Crystal record: Li2Sc2Te3Se (R3m)

Li2Sc2Te3Se was derived from LiInTe2 (R3m; itself made from ZnTe by substitution) by replacing In by Sc, then replacing 25% of the Te by Se in an ordered pattern. Its cell repeats the parent's along one axis only, so it is a superlattice, whose gap and energy can be far from those of a well-mixed alloy.

VASP relaxed the cell in PBEsol, with PBE PAW potentials (Li_sv, Sc_sv, Se, Te), a 520 eV cutoff, Gaussian smearing of 0.02 eV. A copy was also relaxed with the machine-learned potential PET-OMat-S+D3(BJ).

Computing times, on virtual CPUs of a shared server
Method | k-points | One run
PBEsol (VASP) | 5×5×5 | 3 min on 1 CPU
PET-OMat-S+D3(BJ) | n/a | under 1 s on 1 CPU
One run is the wall time to compute the 8-atom cell from scratch, at fixed geometry with those k-points, plus any analysis of its bands, orbitals and charges, which differs between methods.

Spin-orbit coupling is left out of the properties listed below, though the crystal holds Te. In PBEsol, the conduction edge lies off the points of symmetry and was only roughly located, which at times puts the electron mass 10% or more off.

{"space_group": "R3m (No. 160, hexagonal axes)", "abc_angstrom": [4.505, 4.505, 41.3], "angles": [90, 90, 120], "sites": [["Li", "3a", 0, 0, 0.3772], ["Li", "3a", 0, 0, 0.8659], ["Sc", "3a", 0, 0, 0.1206], ["Sc", "3a", 0, 0, 0.6304], ["Se", "3a", 0, 0, 0.4403], ["Te", "3a", 0, 0, 0.9366], ["Te", "3a", 0, 0, 0.1845], ["Te", "3a", 0, 0, 0.6944]]}

Band gap (eV): PBEsol gives 1.02
Formation energy (eV/atom): PBEsol gives −0.987, PET-OMat-S+D3(BJ) gives −1.001
Volume per atom (Å³): PBEsol gives 30.24, PET-OMat-S+D3(BJ) gives 29.71
Harmonic-mean electron mass (m_e): PBEsol gives 1.614

In PBEsol the gap is indirect; the valence edge is mainly Te p and Sc d; the conduction edge is mainly Sc d. Local-orbital revPBE in the program SIESTA disagrees on the volume per atom, giving 33.29 Å³.

At 0 K, PET-OMat-S+D3(BJ) finds a vibration that is very soft or unstable.